Relaxed structures: Mg3ZrAu2

Films of Mg3ZrAu2 with (110) faces were cut to different thicknesses. Each has the bulk's composition, and bare surfaces. Indices refer to the conventional cell of the ordered crystal (Pmc21). The in-plane lattice was held at the bulk's, and all atoms relaxed.

The (110) surface of Mg3ZrAu2 (Pmc21), 4.0 Å film, relaxed in PBEsol:
12
Lattice="5.8218 0 0 0 9.6209 0 0 0 15.8878" pbc="T T F"
Mg 4.512 4.741 6.292
Mg 4.51 9.279 6.291
Au 1.601 4.638 6.968
Au 1.6 9.379 6.967
Mg 0.147 2.198 7.942
Mg 3.057 2.201 7.946
Zr 0.146 7.011 7.943
Zr 3.057 7.009 7.945
Au 4.511 4.64 8.921
Au 4.512 9.381 8.92
Mg 1.6 4.741 9.597
Mg 1.602 9.279 9.596

The (110) surface of Mg3ZrAu2 (Pmc21), 8.1 Å film, relaxed in PBEsol:
24
Lattice="5.8218 0 0 0 9.6209 0 0 0 19.9278" pbc="T T F"
Mg 4.508 5.394 6.055
Mg 4.513 9.279 6.436
Au 1.602 9.421 6.816
Au 1.601 4.901 6.945
Mg 0.15 2.428 7.236
Mg 3.053 2.426 7.24
Zr 0.166 7.135 8.116
Zr 3.035 7.137 8.116
Au 4.514 4.465 8.568
Mg 1.599 0.383 9.299
Au 4.511 9.326 9.317
Mg 1.603 4.301 9.618
Mg 4.514 2.297 10.31
Mg 4.51 6.215 10.628
Au 1.6 6.894 10.61
Au 1.603 2.133 11.36
Zr 0.124 9.082 11.812
Zr 3.077 9.084 11.812
Mg 0.142 4.172 12.688
Mg 3.061 4.171 12.692
Au 4.512 1.697 12.983
Au 4.513 6.798 13.112
Mg 1.602 6.94 13.491
Mg 1.597 1.204 13.873

The (110) surface of Mg3ZrAu2 (Pmc21), 12.1 Å film, relaxed in PBEsol:
36
Lattice="5.8218 0 0 0 9.6209 0 0 0 23.9678" pbc="T T F"
Mg 4.342 4.742 6.292
Mg 4.268 9.308 6.442
Au 1.419 9.304 6.747
Au 1.488 4.673 6.782
Mg 0.179 2.211 7.26
Zr 0.09 6.987 7.767
Mg 3.041 2.211 8.015
Zr 2.971 6.949 8.051
Au 4.363 4.48 9.054
Au 4.485 9.207 9.262
Mg 1.459 9.485 9.317
Mg 1.284 4.449 9.406
Mg 4.938 2.076 10.481
Mg 4.765 6.735 10.57
Au 1.72 6.942 10.655
Au 1.909 2.104 10.763
Mg 3.227 4.429 11.658
Zr 3.246 9.232 11.823
Zr 0.335 9.187 12.145
Mg 0.316 4.368 12.31
Au 4.82 6.694 13.204
Au 4.63 1.856 13.313
Mg 1.854 2.063 13.398
Mg 2.027 6.722 13.486
Mg 4.195 4.348 14.562
Mg 4.37 8.934 14.651
Au 1.574 9.211 14.706
Au 1.452 4.317 14.914
Zr 0.06 1.849 15.917
Mg 0.13 6.587 15.953
Zr 3.001 1.811 16.201
Mg 3.09 6.587 16.708
Au 4.399 4.124 17.186
Au 4.33 9.115 17.221
Mg 1.357 9.11 17.525
Mg 1.431 4.056 17.676
